Computed properties of HgCuO (Cmme)

HgCuO was modelled from InCuO (Cmme; itself made from Cu2O by substitution) by replacing In by Hg.

We optimised the atoms and lattice with plane-wave PBEsol in VASP, keeping the symmetry.

Computing times, on virtual CPUs of a shared server
Method | k-points | One run
PBEsol (VASP) | 7×7×9 | 2.8 min on 1 CPU
One run is the wall time to compute the 6-atom cell from scratch, at fixed geometry with those k-points, plus any analysis of its bands, orbitals and charges, which differs between methods.

A machine-learned potential finds that this structure, once disturbed, distorts and gains at least 98 meV per atom. The density of states is a broadened average over interpolated bands, and can be 20% or more from the value at the Fermi level itself.

Formation energy (eV/atom): PBEsol gives −0.182
Volume per atom (Å³): PBEsol gives 17.55
Density of states at E_F (states/eV per atom): PBEsol gives 0.37
Highest phonon at Γ (cm⁻¹): PBEsol gives 649

It has no band gap in PBEsol, and the states at the Fermi level are mainly O p and Cu d. Local-orbital PBEsol in the program SIESTA has no result, as it relaxes the parent to another structure. The machine-learned potential SevenNet-l3i5 has no result, as it relaxes the parent to another structure.

At 0 K, PBEsol finds it unstable, with imaginary vibration at the zone centre (down to 210i cm⁻¹).

The crystal is orthorhombic, Cmme (No. 67), with a = 5.645 Å, b = 8.640 Å, c = 4.317 Å. Its sites are O 4g (0, 3/4, 0.242); Cu 4f (1/4, 1/4, 1/2); Hg 4c (0, 0, 0).